Crystal record: ReWCr10 (C2/m)

ReWCr10 was modelled from WCr5 (Cmmm) by replacing 50% of the W by Re in an ordered pattern.

Method
r2SCAN: meta-GGA DFT (our DFT code), gave the structure
PBEsol: plane-wave DFT (our DFT code), relaxed for itself
PET-OMat-S: machine-learned potential, relaxed for itself

Computing times, on virtual CPUs of a shared Intel Xeon server
Method | k-points | One run
r2SCAN (our DFT code) | 7×7×5 | 3 min on 4 CPUs
PBEsol (our DFT code) | 7×7×5 | 1.7 min on 4 CPUs
r2SCAN (our DFT code, second run) | 7×7×5 | 3.2 min on 2 CPUs
TM (VASP) | 7×7×5 | not given
PET-OMat-S | n/a | under 1 s on 1 CPU
PBEsol+DMFT (w2dynamics) | 8×8×6 | not given
One run is the wall time to compute the 12-atom cell from scratch, at fixed geometry with those k-points, plus any analysis of its bands, orbitals and charges, which differs between methods. DMFT's k-points and times are for primitive cells, which can have fewer atoms, and one run covers its bands and all the iterations of its loop.

r2SCAN tends to overstate a metal's moments. The spins were started parallel, and another order may lie lower. A review of the runs doubts the spin moment per atom and formation energy from TM (VASP), as the run may have ended in a false, metastable or unconverged electronic or spin state.

Structure
data_ReWCr10
_symmetry_space_group_name_H-M 'C2/m'
_symmetry_Int_Tables_number 12
_cell_length_a 8.379
_cell_length_b 5.936
_cell_length_c 6.633
_cell_angle_alpha 90
_cell_angle_beta 108.41
_cell_angle_gamma 90
loop_
_atom_site_label
_atom_site_fract_x
_atom_site_fract_y
_atom_site_fract_z
Cr1 0.25 0.25 0
Cr2 0.1652 0 0.6643
Cr3 0.3331 0 0.3362
Cr4 0.0838 0.2497 0.3352
Re1 0 0 0
W1 0 0.5 0

Properties
Property | Method and value
Formation energy (eV/atom) | PBEsol gives 0.040, PET-OMat-S gives 0.032
Spin moment per atom (μB) | PBEsol gives 0.01
Volume per atom (Å³) | PBEsol gives 11.93, PET-OMat-S gives 12.34
Bulk modulus (GPa) | PET-OMat-S gives 227

The hybrid HSE06 in our DFT code has no result, as its electronic state failed the program's own checks. Dynamical mean-field theory (PBEsol+DMFT in w2dynamics; U = 4.5 eV and J = 0.7 eV on Cr d) describes the paramagnet at 600 K. Such results depend on U and J. The paramagnet is a Fermi liquid. It has a mass enhancement of 1.3 and no large unscreened d moment.

Stability
At 0 K, r2SCAN finds no imaginary vibration at the zone centre. In r2SCAN it is unstable against its elements.